Crystal record: Cu2Au2Ag (C2/c)

This crystal was built from Au4Ag (Immm) by replacing 50% of the Au by Cu in an ordered pattern.

Method
r2SCAN: meta-GGA DFT, gave the structure
HSE06: hybrid DFT, relaxed for itself
PBEsol: plane-wave DFT, relaxed for itself

Computing times, on virtual CPUs of a shared AMD EPYC server
Method | k-points | One run
r2SCAN | 7×6×7 | 2.6 min on 1 CPU
PBEsol | 7×6×7 | 88 s on 1 CPU
r2SCAN+rVV10+SOC | 7×6×7 | 1.8 min on 6 CPUs
HSE06 | 7×6×7 | 1.9 min on 12 CPUs
One run is the wall time to compute the 10-atom cell from scratch, at fixed geometry with those k-points, plus any analysis of its bands, orbitals and charges, which differs between methods.

HSE06 tends to make a metal's bands too wide and its moments too large, so a GGA is often nearer to measurement. The density of states is a broadened average over interpolated bands, and can be 20% or more from the value at the Fermi level itself.

Structure
The crystal is monoclinic (C2/c). Its primitive cell in extended XYZ format, in Å:
10
Lattice="2.7428 4.065 0 2.72 -4.0485 0 -1.3714 -2.0325 -6.8464" pbc="T T T"
Ag 0 0 -0.061
Ag 1.36 -2.024 -6.786
Cu 1.36 -2.024 -4.089
Cu 0 0 -2.757
Cu 1.371 2.032 -1.401
Cu 2.731 0.008 -5.446
Au 1.371 2.032 -4.071
Au 2.731 0.008 -2.775
Au 1.36 -2.024 -1.415
Au 0 0 -5.432

Properties
Property | Method and value
Formation energy (eV/atom) | r2SCAN gives −0.007, HSE06 gives −0.035, PBEsol gives −0.007
Volume per atom (Å³) | r2SCAN gives 15.17, HSE06 gives 15.49, PBEsol gives 14.80
Bulk modulus (GPa) | PBEsol gives 158
Density of states within 0.4 eV of E_F (states/eV per atom) | r2SCAN gives 0.26, HSE06 gives 0.22, PBEsol gives 0.28
Shear modulus (GPa) | PBEsol gives 30
Debye temperature from elasticity (K) | PBEsol gives 201

It has no band gap in r2SCAN. It has none in HSE06 either. The machine-learned potential PET-OMat-S disagrees on the Debye temperature from elasticity, giving 143 K.

Stability
At 0 K, r2SCAN finds no imaginary vibration at the zone centre. Its r2SCAN energy of mixing from Au4Ag and Cu4Ag in the Immm structure is −23 meV/atom.